Relaxed structures: ZnSiO3

In ZnSiO3, one Si atom in 8 was replaced by Al, Fe or Ga. All runs used one cell of 40 atoms, in which the atoms and the lattice relaxed.

Fe substituting for Si in ZnSiO3 (R32), 1 in 8, spin-polarized, relaxed in PBEsol (VASP):
{"group": "R3", "cell": {"a": 9.867, "c": 12.86}, "sites": [["Fe", "3a", 0, 0, 0.1055], ["O", "9b", 0.003, 0.8252, 0.5015], ["O", "9b", 0.0052, 0.1406, 0.9933], ["O", "9b", 0.0115, 0.8315, 0.1697], ["O", "9b", 0.0158, 0.3463, 0.1653], ["O", "9b", 0.0336, 0.199, 0.3324], ["O", "9b", 0.034, 0.6977, 0.3359], ["O", "9b", 0.1647, 0.4679, 0.3336], ["O", "9b", 0.1676, 0.1519, 0.8325], ["Si", "3a", 0, 0, 0.8984], ["Si", "9b", 0.0004, 0.4996, 0.1015], ["Si", "9b", 0.1693, 0.8298, 0.2339], ["Zn", "3a", 0, 0, 0.39], ["Zn", "3a", 0, 0, 0.6166], ["Zn", "9b", 0.1663, 0.8277, 0.9431], ["Zn", "9b", 0.1677, 0.3382, 0.7204]]}
